ScNbSi4 (I4/mmm)

ScNbSi4 was built from ScNbGe4 (I422; itself made from TiSb2 by substitution) by replacing Ge by Si.

We optimised the atoms and lattice with plane-wave PBEsol in GPAW, keeping the symmetry. For comparison we relaxed it with the machine-learned potential PET-OMat-S.

Computing times, on virtual CPUs of a shared server
Method | k-points | One run
PBEsol (GPAW) | 9×9×9 | 2.7 min on 2 CPUs
revTPSS (VASP) | 9×9×9 | not given
PET-OMat-S | n/a | under 1 s on 1 CPU
One run is the wall time to compute the 6-atom cell from scratch, at fixed geometry with those k-points, plus any analysis of its bands, orbitals and charges, which differs between methods.

The density of states is a broadened average over interpolated bands, and can be 20% or more from the value at the Fermi level itself.

The crystal is tetragonal (I4/mmm). Its primitive cell in extended XYZ format, in Å:
6
Lattice="-2.545 2.545 3.9669 2.545 -2.545 3.9669 2.545 2.545 -3.9669" pbc="T T T"
Sc 0 0 0
Si 1.273 1.273 1.983
Si -1.273 1.273 1.983
Si 1.273 1.273 -1.983
Si 1.273 -1.273 1.983
Nb 0 0 3.967

At 0 K, PET-OMat-S finds no imaginary vibration in a supercell of 48 atoms.

Method | Formation energy (eV/atom) | Volume per atom (Å³) | Bulk modulus (GPa) | Density of states at E_F (states/eV per atom)
PBEsol | −0.248 | 17.13 | n/a | 0.54
PET-OMat-S | −0.192 | 17.68 | 109 | n/a

It has no band gap in PBEsol, and the states at the Fermi level are mainly Nb d and Si p.